Relaxed structures: LiH2OCl

In LiH2OCl, one O atom in 8 was replaced by N, F or P. All runs used one cell of 40 atoms, in which the atoms and the lattice relaxed.

LiH2OCl (Pmma), relaxed in r2SCAN:
{"group": "Pmma", "cell": {"a": 5.812, "b": 3.816, "c": 5.036}, "sites": [["Cl", "2f", 0.25, 0.5, 0.227], ["H", "4k", 0.25, 0.1983, 0.6003], ["Li", "2a", 0, 0, 0], ["O", "2e", 0.25, 0, 0.7229]]}

LiH2OCl (Pmma), relaxed in PBEsol:
{"group": "Pmma", "cell": {"a": 5.824, "b": 3.819, "c": 4.923}, "sites": [["Cl", "2f", 0.25, 0.5, 0.2324], ["H", "4k", 0.25, 0.2008, 0.5932], ["Li", "2a", 0, 0, 0], ["O", "2e", 0.25, 0, 0.7218]]}

LiH2OCl (Pmma), relaxed in r2SCAN+rVV10:
{"group": "Pmma", "cell": {"a": 5.748, "b": 3.784, "c": 5.018}, "sites": [["Cl", "2f", 0.25, 0.5, 0.2263], ["H", "4k", 0.25, 0.2, 0.5987], ["Li", "2a", 0, 0, 0], ["O", "2e", 0.25, 0, 0.7219]]}

N substituting for O in LiH2OCl (Pmma), 1 in 8, spin-polarized, relaxed in r2SCAN:
{"group": "Imm2", "cell": {"a": 7.595, "b": 11.52, "c": 10.274}, "sites": [["Cl", "4c", 0.2449, 0, 0.1023], ["Cl", "4c", 0.2493, 0, 0.6181], ["Cl", "8e", 0.2466, 0.2566, 0.8861], ["H", "4c", 0.0995, 0, 0.7989], ["H", "4c", 0.0996, 0, 0.2995], ["H", "4c", 0.0998, 0.5, 0.3018], ["H", "4c", 0.1052, 0.5, 0.7971], ["H", "8e", 0.0994, 0.251, 0.6969], ["H", "8e", 0.0995, 0.2439, 0.2023], ["Li", "4d", 0, 0.1243, 0.9978], ["Li", "4d", 0, 0.1261, 0.4973], ["Li", "4d", 0, 0.3771, 0.5009], ["Li", "4d", 0, 0.3788, 0.0171], ["N", "2b", 0, 0.5, 0.8596], ["O", "2a", 0, 0, 0.3594], ["O", "2a", 0, 0, 0.859], ["O", "2b", 0, 0.5, 0.3616], ["O", "4d", 0, 0.2469, 0.1422], ["O", "4d", 0, 0.2507, 0.6366]]}

N substituting for O in LiH2OCl (Pmma), 1 in 8, spin-polarized, relaxed in PBEsol:
{"group": "Imm2", "cell": {"a": 7.603, "b": 11.512, "c": 10.047}, "sites": [["Cl", "4c", 0.2439, 0, 0.1043], ["Cl", "4c", 0.2493, 0, 0.6207], ["Cl", "8e", 0.2455, 0.258, 0.8827], ["H", "4c", 0.1007, 0, 0.7954], ["H", "4c", 0.1008, 0, 0.2946], ["H", "4c", 0.1011, 0.5, 0.2984], ["H", "4c", 0.1063, 0.5, 0.7956], ["H", "8e", 0.1005, 0.2516, 0.7001], ["H", "8e", 0.1008, 0.2436, 0.206], ["Li", "4d", 0, 0.124, 0.9982], ["Li", "4d", 0, 0.1258, 0.4969], ["Li", "4d", 0, 0.3777, 0.5021], ["Li", "4d", 0, 0.3792, 0.0177], ["N", "2b", 0, 0.5, 0.8607], ["O", "2a", 0, 0, 0.3574], ["O", "2a", 0, 0, 0.8583], ["O", "2b", 0, 0.5, 0.3611], ["O", "4d", 0, 0.2467, 0.1431], ["O", "4d", 0, 0.2508, 0.6369]]}

N substituting for O in LiH2OCl (Pmma), 1 in 8, spin-polarized, relaxed in r2SCAN+rVV10:
{"group": "Imm2", "cell": {"a": 7.539, "b": 11.397, "c": 10.232}, "sites": [["Cl", "4c", 0.245, 0, 0.1024], ["Cl", "4c", 0.2487, 0, 0.6176], ["Cl", "8e", 0.2462, 0.2563, 0.8865], ["H", "4c", 0.1003, 0, 0.7983], ["H", "4c", 0.1004, 0, 0.2984], ["H", "4c", 0.1006, 0.5, 0.3008], ["H", "4c", 0.106, 0.5, 0.7963], ["H", "8e", 0.1002, 0.2509, 0.6977], ["H", "8e", 0.1003, 0.2438, 0.2032], ["Li", "4d", 0, 0.1245, 0.9978], ["Li", "4d", 0, 0.1256, 0.4978], ["Li", "4d", 0, 0.3768, 0.5007], ["Li", "4d", 0, 0.3785, 0.0166], ["N", "2b", 0, 0.5, 0.8591], ["O", "2a", 0, 0, 0.3586], ["O", "2a", 0, 0, 0.8588], ["O", "2b", 0, 0.5, 0.3609], ["O", "4d", 0, 0.2469, 0.1428], ["O", "4d", 0, 0.2507, 0.6371]]}

F substituting for O in LiH2OCl (Pmma), 1 in 8, relaxed in r2SCAN (doubtful: the cell's symmetry or starting geometry may have kept it from a lower structure):
{"group": "Imm2", "cell": {"a": 7.742, "b": 11.995, "c": 10.262}, "sites": [["Cl", "4c", 0.2265, 0.5, 0.6441], ["Cl", "4c", 0.2447, 0.5, 0.1111], ["Cl", "8e", 0.2496, 0.2508, 0.3852], ["F", "2b", 0, 0.5, 0.8589], ["H", "4c", 0.0991, 0, 0.3214], ["H", "4c", 0.0995, 0.5, 0.3125], ["H", "4c", 0.1003, 0, 0.8251], ["H", "4c", 0.1246, 0.5, 0.7593], ["H", "8e", 0.0984, 0.2513, 0.6942], ["H", "8e", 0.0984, 0.2536, 0.1895], ["Li", "4d", 0, 0.1173, 0.516], ["Li", "4d", 0, 0.1493, 0.9769], ["Li", "4d", 0, 0.3598, 0.4828], ["Li", "4d", 0, 0.385, 0.0011], ["O", "2a", 0, 0, 0.3796], ["O", "2a", 0, 0, 0.8848], ["O", "2b", 0, 0.5, 0.3723], ["O", "4d", 0, 0.2499, 0.6344], ["O", "4d", 0, 0.2534, 0.1298]]}

F substituting for O in LiH2OCl (Pmma), 1 in 8, relaxed in PBEsol (doubtful: the cell's symmetry or starting geometry may have kept it from a lower structure):
{"group": "Imm2", "cell": {"a": 7.74, "b": 12.014, "c": 9.999}, "sites": [["Cl", "4c", 0.2286, 0.5, 0.6404], ["Cl", "4c", 0.2434, 0.5, 0.1146], ["Cl", "8e", 0.2495, 0.2498, 0.8825], ["F", "2b", 0, 0.5, 0.8559], ["H", "4c", 0.1003, 0, 0.3149], ["H", "4c", 0.1005, 0.5, 0.3067], ["H", "4c", 0.1012, 0, 0.815], ["H", "4c", 0.1215, 0.5, 0.7618], ["H", "8e", 0.0997, 0.2509, 0.6981], ["H", "8e", 0.0997, 0.2496, 0.1964], ["Li", "4d", 0, 0.1195, 0.5125], ["Li", "4d", 0, 0.1456, 0.9782], ["Li", "4d", 0, 0.3632, 0.4857], ["Li", "4d", 0, 0.3814, 0.0077], ["O", "2a", 0, 0, 0.3762], ["O", "2a", 0, 0, 0.8776], ["O", "2b", 0, 0.5, 0.3696], ["O", "4d", 0, 0.2498, 0.6352], ["O", "4d", 0, 0.2504, 0.1336]]}

F substituting for O in LiH2OCl (Pmma), 1 in 8, relaxed in r2SCAN+rVV10 (doubtful: the cell's symmetry or starting geometry may have kept it from a lower structure):
{"group": "Imm2", "cell": {"a": 7.654, "b": 11.835, "c": 10.2}, "sites": [["Cl", "4c", 0.2282, 0.5, 0.6388], ["Cl", "4c", 0.2443, 0.5, 0.1104], ["Cl", "8e", 0.2497, 0.2495, 0.3865], ["F", "2b", 0, 0.5, 0.8546], ["H", "4c", 0.1004, 0, 0.3191], ["H", "4c", 0.1008, 0.5, 0.3104], ["H", "4c", 0.1018, 0, 0.8223], ["H", "4c", 0.1253, 0.5, 0.7574], ["H", "8e", 0.0995, 0.251, 0.6963], ["H", "8e", 0.0995, 0.2533, 0.1925], ["Li", "4d", 0, 0.1185, 0.5141], ["Li", "4d", 0, 0.1468, 0.9801], ["Li", "4d", 0, 0.362, 0.4854], ["Li", "4d", 0, 0.3833, 0.0006], ["O", "2a", 0, 0, 0.3775], ["O", "2a", 0, 0, 0.8823], ["O", "2b", 0, 0.5, 0.3705], ["O", "4d", 0, 0.2503, 0.636], ["O", "4d", 0, 0.2526, 0.1323]]}

P substituting for O in LiH2OCl (Pmma), 1 in 8, spin-polarized, relaxed in r2SCAN:
{"group": "Imm2", "cell": {"a": 7.609, "b": 11.703, "c": 10.684}, "sites": [["Cl", "4c", 0.2381, 0, 0.0804], ["Cl", "4c", 0.2486, 0.5, 0.1225], ["Cl", "8e", 0.2484, 0.2439, 0.3892], ["H", "4c", 0.0994, 0, 0.7946], ["H", "4c", 0.1, 0, 0.3083], ["H", "4c", 0.1, 0.5, 0.3042], ["H", "4c", 0.1353, 0.5, 0.7706], ["H", "8e", 0.099, 0.2533, 0.6945], ["H", "8e", 0.0991, 0.2301, 0.2076], ["Li", "4d", 0, 0.1205, 0.9911], ["Li", "4d", 0, 0.1311, 0.4963], ["Li", "4d", 0, 0.3713, 0.0475], ["Li", "4d", 0, 0.3782, 0.4965], ["O", "2a", 0, 0, 0.3647], ["O", "2a", 0, 0, 0.8521], ["O", "2b", 0, 0.5, 0.361], ["O", "4d", 0, 0.2355, 0.1497], ["O", "4d", 0, 0.253, 0.6367], ["P", "2b", 0, 0.5, 0.8603]]}

P substituting for O in LiH2OCl (Pmma), 1 in 8, spin-polarized, relaxed in PBEsol:
{"group": "Imm2", "cell": {"a": 7.608, "b": 11.683, "c": 10.412}, "sites": [["Cl", "4c", 0.2372, 0, 0.0809], ["Cl", "4c", 0.2485, 0.5, 0.1233], ["Cl", "8e", 0.2496, 0.2572, 0.886], ["H", "4c", 0.1008, 0, 0.7905], ["H", "4c", 0.1012, 0, 0.3017], ["H", "4c", 0.1014, 0.5, 0.3003], ["H", "4c", 0.1363, 0.5, 0.7676], ["H", "8e", 0.1001, 0.2535, 0.699], ["H", "8e", 0.1005, 0.2301, 0.2126], ["Li", "4d", 0, 0.1203, 0.9919], ["Li", "4d", 0, 0.1303, 0.4961], ["Li", "4d", 0, 0.3698, 0.0483], ["Li", "4d", 0, 0.3786, 0.4982], ["O", "2a", 0, 0, 0.3609], ["O", "2a", 0, 0, 0.8509], ["O", "2b", 0, 0.5, 0.3599], ["O", "4d", 0, 0.2343, 0.1516], ["O", "4d", 0, 0.2527, 0.6381], ["P", "2b", 0, 0.5, 0.8616]]}

P substituting for O in LiH2OCl (Pmma), 1 in 8, spin-polarized, relaxed in r2SCAN+rVV10:
{"group": "Imm2", "cell": {"a": 7.546, "b": 11.576, "c": 10.631}, "sites": [["Cl", "4c", 0.2384, 0.5, 0.9192], ["Cl", "4c", 0.2495, 0.5, 0.3784], ["Cl", "8e", 0.2495, 0.2556, 0.6104], ["H", "4c", 0.1002, 0.5, 0.2058], ["H", "4c", 0.1009, 0.5, 0.6942], ["H", "4c", 0.101, 0, 0.6968], ["H", "4c", 0.1364, 0, 0.2298], ["H", "8e", 0.0999, 0.247, 0.3045], ["H", "8e", 0.1, 0.2705, 0.7914], ["Li", "4d", 0, 0.122, 0.5031], ["Li", "4d", 0, 0.1297, 0.9535], ["Li", "4d", 0, 0.3702, 0.5027], ["Li", "4d", 0, 0.3789, 0.0092], ["O", "2a", 0, 0, 0.6397], ["O", "2b", 0, 0.5, 0.1479], ["O", "2b", 0, 0.5, 0.6374], ["O", "4d", 0, 0.2472, 0.3626], ["O", "4d", 0, 0.2651, 0.8495], ["P", "2a", 0, 0, 0.1398]]}
